Relaxed structures: BaO2

The crystal structure of BaO2 was changed from I4/mmm to Pnma or rutile. The composition was held, and the atoms and the lattice relaxed within each structure's symmetry.

BaO2 (I4/mmm), relaxed in AM05 (VASP):
{"group": "I4/mmm", "cell": {"a": 3.788, "c": 6.793}, "sites": [["Ba", "2a", 0, 0, 0], ["O", "4e", 0, 0, 0.3915]]}

BaO2 (I4/mmm), relaxed in SCAN (VASP):
{"group": "I4/mmm", "cell": {"a": 3.805, "c": 6.842}, "sites": [["Ba", "2a", 0, 0, 0], ["O", "4e", 0, 0, 0.3906]]}

BaO2 (Pnma), relaxed in PBEsol (Quantum ESPRESSO):
{"group": "Pnma", "cell": {"a": 8.532, "b": 5.328, "c": 4.29}, "sites": [["Ba", "4c", 0.1242, 0.25, 0.1607], ["O", "4c", 0.0694, 0.75, 0.347], ["O", "4c", 0.1898, 0.75, 0.1056]]}

BaO2 (Pnma), relaxed in AM05 (VASP):
{"group": "Pnma", "cell": {"a": 8.57, "b": 5.327, "c": 4.308}, "sites": [["Ba", "4c", 0.1234, 0.25, 0.167], ["O", "4c", 0.0663, 0.75, 0.3401], ["O", "4c", 0.1886, 0.75, 0.1033]]}

BaO2 (Pnma), relaxed in SCAN (VASP):
{"group": "Pnma", "cell": {"a": 8.582, "b": 5.364, "c": 4.314}, "sites": [["Ba", "4c", 0.1242, 0.25, 0.1575], ["O", "4c", 0.0708, 0.75, 0.3526], ["O", "4c", 0.1882, 0.75, 0.0999]]}
